Relaxed structures: Mg4SeTe3

One point defect at a time was put into strained Mg4SeTe3: Mg vacancy (site 2 of 4); Mg vacancy (site 3 of 4). The perfect cell has 32 atoms. Its lattice was held, and the atoms relaxed.

Mg4SeTe3 (P3m1), under -1% of biaxial strain in the (0001) plane (on the ordered crystal's own axes), relaxed in LDA (VASP):
{"group": "P3m1", "cell": {"a": 4.388, "c": 14.528}, "sites": [["Mg", "1a", 0, 0, 0.2359], ["Mg", "1a", 0, 0, 0.7557], ["Mg", "1c", "2/3", "1/3", 0.0153], ["Mg", "1c", "2/3", "1/3", 0.496], ["Se", "1a", 0, 0, 0.0609], ["Te", "1a", 0, 0, 0.5654], ["Te", "1c", "2/3", "1/3", 0.3059], ["Te", "1c", "2/3", "1/3", 0.825]]}

A neutral Mg vacancy (site 2 of 4) in Mg4SeTe3 (P3m1), under -1% of biaxial strain in the (0001) plane (on the ordered crystal's own axes), 32-atom cell, relaxed in LDA (VASP):
{"group": "P3m1", "cell": {"a": 8.777, "c": 14.528}, "sites": [["Mg", "1a", 0, 0, 0.7651], ["Mg", "1b", "1/3", "2/3", 0.5025], ["Mg", "1b", "1/3", "2/3", 0.984], ["Mg", "3d", 0.3147, 0.1574, 0.5016], ["Mg", "3d", 0.3316, 0.1658, 0.9898], ["Mg", "3d", 0.5006, 0.0011, 0.7647], ["Mg", "3d", 0.502, 0.004, 0.2438], ["Se", "1a", 0, 0, 0.9395], ["Se", "3d", 0.5008, 0.0016, 0.9404], ["Te", "1a", 0, 0, 0.4092], ["Te", "1b", "1/3", "2/3", 0.1751], ["Te", "1b", "1/3", "2/3", 0.6939], ["Te", "3d", 0.303, 0.1515, 0.1812], ["Te", "3d", 0.3326, 0.1663, 0.6925], ["Te", "3d", 0.5017, 0.0034, 0.4348]]}

A neutral Mg vacancy (site 3 of 4) in Mg4SeTe3 (P3m1), under -1% of biaxial strain in the (0001) plane (on the ordered crystal's own axes), 32-atom cell, spin-polarized, relaxed in LDA (VASP):
{"group": "P3m1", "cell": {"a": 8.777, "c": 14.528}, "sites": [["Mg", "1a", 0, 0, 0.2496], ["Mg", "1a", 0, 0, 0.7639], ["Mg", "1b", "1/3", "2/3", 0.5081], ["Mg", "3d", 0.0001, 0.5, 0.7739], ["Mg", "3d", 0.0141, 0.5071, 0.2374], ["Mg", "3d", 0.3351, 0.1675, 0.9838], ["Mg", "3d", 0.338, 0.169, 0.5035], ["Se", "1a", 0, 0, 0.9385], ["Se", "3d", 0.5031, 0.0061, 0.9464], ["Te", "1a", 0, 0, 0.4392], ["Te", "1b", "1/3", "2/3", 0.1415], ["Te", "1b", "1/3", "2/3", 0.6974], ["Te", "3d", 0.0044, 0.5022, 0.4298], ["Te", "3d", 0.3307, 0.1654, 0.1766], ["Te", "3d", 0.3372, 0.1686, 0.6942]]}
